Relaxed structures: BeCd3S2Se2

Biaxial strain was applied to BeCd3S2Se2 in the (11-20) plane. Positive strain is tensile. Indices refer to the conventional cell of the ordered crystal (P3m1). The atoms and the rest of the lattice relaxed, so that the only stress is the imposed one.

BeCd3S2Se2 (P3m1), -0.5% biaxial strain in the (11-20) plane, relaxed in PBEsol (VASP):
{"group": "Cm", "cell": {"a": 6.941, "b": 4.051, "c": 13.386, "beta": 90.0}, "sites": [["Be", "2a", 0.499, 0.5, 0.2623], ["Cd", "2a", 0.1663, 0.5, 0.4863], ["Cd", "2a", 0.1675, 0.5, 0.0204], ["Cd", "2a", 0.4995, 0.5, 0.7423], ["S", "2a", 0.0014, 0, 0.4168], ["S", "2a", 0.1644, 0.5, 0.6725], ["Se", "2a", 0.0027, 0, 0.9363], ["Se", "2a", 0.1659, 0.5, 0.2148]]}

BeCd3S2Se2 (P3m1), +0.5% biaxial strain in the (11-20) plane, relaxed in PBEsol (VASP):
{"group": "Cm", "cell": {"a": 7.011, "b": 4.005, "c": 13.52, "beta": 90.0}, "sites": [["Be", "2a", 0.499, 0.5, 0.7373], ["Cd", "2a", 0.3328, 0, 0.5133], ["Cd", "2a", 0.3341, 0, 0.9791], ["Cd", "2a", 0.4997, 0.5, 0.2571], ["S", "2a", 0.0012, 0, 0.5837], ["S", "2a", 0.3314, 0, 0.3281], ["Se", "2a", 0.0025, 0, 0.0641], ["Se", "2a", 0.3327, 0, 0.7856]]}

BeCd3S2Se2 (P3m1), +1% biaxial strain in the (11-20) plane, relaxed in PBEsol (VASP):
{"group": "Cm", "cell": {"a": 7.045, "b": 3.983, "c": 13.588, "beta": 90.0}, "sites": [["Be", "2a", 0.498, 0.5, 0.7371], ["Cd", "2a", 0.3322, 0, 0.513], ["Cd", "2a", 0.3349, 0, 0.9789], ["Cd", "2a", 0.4994, 0.5, 0.2568], ["S", "2a", 0.0022, 0, 0.584], ["S", "2a", 0.3295, 0, 0.3283], ["Se", "2a", 0.005, 0, 0.0642], ["Se", "2a", 0.3322, 0, 0.7859]]}

BeCd3S2Se2 (P3m1), +1% biaxial strain in the (11-20) plane, other dimensions held, relaxed in PBEsol (VASP):
{"group": "Cm", "cell": {"a": 7.045, "b": 4.027, "c": 13.588, "beta": 90.0}, "sites": [["Be", "2a", 0.499, 0.5, 0.7369], ["Cd", "2a", 0.3328, 0, 0.5134], ["Cd", "2a", 0.334, 0, 0.9795], ["Cd", "2a", 0.4997, 0.5, 0.2572], ["S", "2a", 0.001, 0, 0.5835], ["S", "2a", 0.3315, 0, 0.328], ["Se", "2a", 0.0023, 0, 0.064], ["Se", "2a", 0.3329, 0, 0.7858]]}
